Relaxed structures: Ni2PdIn3

Biaxial strain was applied to Ni2PdIn3 in the (001) plane. Positive strain is tensile. Indices refer to the conventional cell of the ordered crystal (Cmmm). On the hexagonal axes of the simpler crystal in which Ni and Pd aren't told apart, (001) is of the type {0001}. The atoms and the rest of the lattice relaxed, so that the only stress is the imposed one.

Ni2PdIn3 (Cmmm), relaxed in rSCAN (VASP):
{"group": "Cmmm", "cell": {"a": 5.408, "b": 9.208, "c": 4.376}, "sites": [["In", "2a", 0, 0, 0], ["In", "4j", 0, 0.3196, 0.5], ["Ni", "4e", 0.25, 0.25, 0], ["Pd", "2b", 0, 0.5, 0]]}

Ni2PdIn3 (Cmmm), relaxed in WC (SIESTA):
{"group": "Cmmm", "cell": {"a": 5.392, "b": 9.208, "c": 4.386}, "sites": [["In", "2a", 0, 0, 0], ["In", "4j", 0, 0.3207, 0.5], ["Ni", "4e", 0.25, 0.25, 0], ["Pd", "2b", 0, 0.5, 0]]}

Ni2PdIn3 (Cmmm), +1% biaxial strain in the (001) plane, relaxed in r2SCAN (VASP):
{"group": "Cmmm", "cell": {"a": 5.467, "b": 9.31, "c": 4.352}, "sites": [["In", "2a", 0, 0, 0], ["In", "4j", 0, 0.3187, 0.5], ["Ni", "4e", 0.25, 0.25, 0], ["Pd", "2b", 0, 0.5, 0]]}

Ni2PdIn3 (Cmmm), +1% biaxial strain in the (001) plane, relaxed in PBEsol (VASP):
{"group": "Cmmm", "cell": {"a": 5.434, "b": 9.239, "c": 4.328}, "sites": [["In", "2a", 0, 0, 0], ["In", "4j", 0, 0.3193, 0.5], ["Ni", "4e", 0.25, 0.25, 0], ["Pd", "2b", 0, 0.5, 0]]}

Ni2PdIn3 (Cmmm), +1% biaxial strain in the (001) plane, relaxed in WC (SIESTA):
{"group": "Cmmm", "cell": {"a": 5.446, "b": 9.3, "c": 4.36}, "sites": [["In", "2a", 0, 0, 0], ["In", "4j", 0, 0.3201, 0.5], ["Ni", "4e", 0.25, 0.25, 0], ["Pd", "2b", 0, 0.5, 0]]}

Ni2PdIn3 (Cmmm), +2% biaxial strain in the (001) plane, relaxed in r2SCAN (VASP):
{"group": "Cmmm", "cell": {"a": 5.521, "b": 9.402, "c": 4.324}, "sites": [["In", "2a", 0, 0, 0], ["In", "4j", 0, 0.3182, 0.5], ["Ni", "4e", 0.25, 0.25, 0], ["Pd", "2b", 0, 0.5, 0]]}

Ni2PdIn3 (Cmmm), +2% biaxial strain in the (001) plane, relaxed in PBEsol (VASP):
{"group": "Cmmm", "cell": {"a": 5.487, "b": 9.331, "c": 4.3}, "sites": [["In", "2a", 0, 0, 0], ["In", "4j", 0, 0.3189, 0.5], ["Ni", "4e", 0.25, 0.25, 0], ["Pd", "2b", 0, 0.5, 0]]}

Ni2PdIn3 (Cmmm), +2% biaxial strain in the (001) plane, relaxed in WC (SIESTA):
{"group": "Cmmm", "cell": {"a": 5.5, "b": 9.392, "c": 4.333}, "sites": [["In", "2a", 0, 0, 0], ["In", "4j", 0, 0.3195, 0.5], ["Ni", "4e", 0.25, 0.25, 0], ["Pd", "2b", 0, 0.5, 0]]}

Ni2PdIn3 (Cmmm), +3% biaxial strain in the (001) plane, relaxed in r2SCAN (VASP):
{"group": "Cmmm", "cell": {"a": 5.575, "b": 9.495, "c": 4.293}, "sites": [["In", "2a", 0, 0, 0], ["In", "4j", 0, 0.3177, 0.5], ["Ni", "4e", 0.25, 0.25, 0], ["Pd", "2b", 0, 0.5, 0]]}

Ni2PdIn3 (Cmmm), +3% biaxial strain in the (001) plane, relaxed in PBEsol (VASP):
{"group": "Cmmm", "cell": {"a": 5.541, "b": 9.422, "c": 4.27}, "sites": [["In", "2a", 0, 0, 0], ["In", "4j", 0, 0.3185, 0.5], ["Ni", "4e", 0.25, 0.25, 0], ["Pd", "2b", 0, 0.5, 0]]}

Ni2PdIn3 (Cmmm), +3% biaxial strain in the (001) plane, relaxed in rSCAN (VASP):
{"group": "Cmmm", "cell": {"a": 5.571, "b": 9.482, "c": 4.289}, "sites": [["In", "2a", 0, 0, 0], ["In", "4j", 0, 0.3178, 0.5], ["Ni", "4e", 0.25, 0.25, 0], ["Pd", "2b", 0, 0.5, 0]]}

Ni2PdIn3 (Cmmm), +3% biaxial strain in the (001) plane, relaxed in WC (SIESTA):
{"group": "Cmmm", "cell": {"a": 5.553, "b": 9.484, "c": 4.305}, "sites": [["In", "2a", 0, 0, 0], ["In", "4j", 0, 0.3189, 0.5], ["Ni", "4e", 0.25, 0.25, 0], ["Pd", "2b", 0, 0.5, 0]]}

Ni2PdIn3 (Cmmm), +3% biaxial strain in the (001) plane, other dimensions held, relaxed in r2SCAN (VASP):
{"group": "Cmmm", "cell": {"a": 5.575, "b": 9.495, "c": 4.379}, "sites": [["In", "2a", 0, 0, 0], ["In", "4j", 0, 0.3184, 0.5], ["Ni", "4e", 0.25, 0.25, 0], ["Pd", "2b", 0, 0.5, 0]]}

Ni2PdIn3 (Cmmm), +3% biaxial strain in the (001) plane, other dimensions held, relaxed in PBEsol (VASP):
{"group": "Cmmm", "cell": {"a": 5.541, "b": 9.422, "c": 4.355}, "sites": [["In", "2a", 0, 0, 0], ["In", "4j", 0, 0.3192, 0.5], ["Ni", "4e", 0.25, 0.25, 0], ["Pd", "2b", 0, 0.5, 0]]}

Ni2PdIn3 (Cmmm), +3% biaxial strain in the (001) plane, other dimensions held, relaxed in WC (SIESTA):
{"group": "Cmmm", "cell": {"a": 5.553, "b": 9.484, "c": 4.386}, "sites": [["In", "2a", 0, 0, 0], ["In", "4j", 0, 0.3196, 0.5], ["Ni", "4e", 0.25, 0.25, 0], ["Pd", "2b", 0, 0.5, 0]]}
